TaNb3W3 (Cmcm)

This crystal was built from Ta4W3 (I4/mmm) by replacing 75% of the Ta by Nb in an ordered pattern.

How was it computed?
VASP relaxed the cell in r2SCAN, with PBE PAW potentials (Nb_sv, Ta_pv, W_sv), a 450 eV cutoff, Gaussian smearing of 0.1 eV. A copy was also relaxed with PBEsol (Quantum ESPRESSO) and the machine-learned potential PET-MAD-S 1.6.

Computing times, on virtual CPUs of a shared Intel Xeon server
Method | k-points | One run
r2SCAN (VASP) | 7×7×7 | not given
PBEsol (Quantum ESPRESSO) | 7×7×7 | 12 min on 16 CPUs
PET-MAD-S 1.6 | n/a | under 1 s on 1 CPU
One run is the wall time to compute the 14-atom cell from scratch, at fixed geometry with those k-points, plus any analysis of its bands, orbitals and charges, which differs between methods.

The density of states is a broadened average over interpolated bands, and can be 20% or more from the value at the Fermi level itself.

Where are the atoms?
data_TaNb3W3
_symmetry_space_group_name_H-M 'Cmcm'
_symmetry_Int_Tables_number 63
_cell_length_a 4.561
_cell_length_b 22.879
_cell_length_c 4.56
_cell_angle_alpha 90
_cell_angle_beta 90
_cell_angle_gamma 90
loop_
_atom_site_label
_atom_site_fract_x
_atom_site_fract_y
_atom_site_fract_z
Nb1 0 0.105 0.75
Nb2 0 0.6049 0.25
Nb3 0 0.1799 0.25
Ta1 0 0.3202 0.25
W1 0 0.25 0.75
W2 0 0.0336 0.25
W3 0 0.4662 0.25

What is known of its stability?
At 0 K, PET-MAD-S 1.6 finds no imaginary vibration in a supercell of 56 atoms.

What does the calculation predict?
Formation energy (eV/atom): r2SCAN gives −0.046, PBEsol gives −0.054, PET-MAD-S 1.6 gives −0.030
Volume per atom (Å³): r2SCAN gives 16.99, PBEsol gives 16.59, PET-MAD-S 1.6 gives 17.14
Bulk modulus (GPa): PET-MAD-S 1.6 gives 158
Density of states within 0.4 eV of E_F (states/eV per atom): r2SCAN gives 0.81, PBEsol gives 0.79

It has no band gap in r2SCAN, and the states at the Fermi level are mainly Nb d and W d.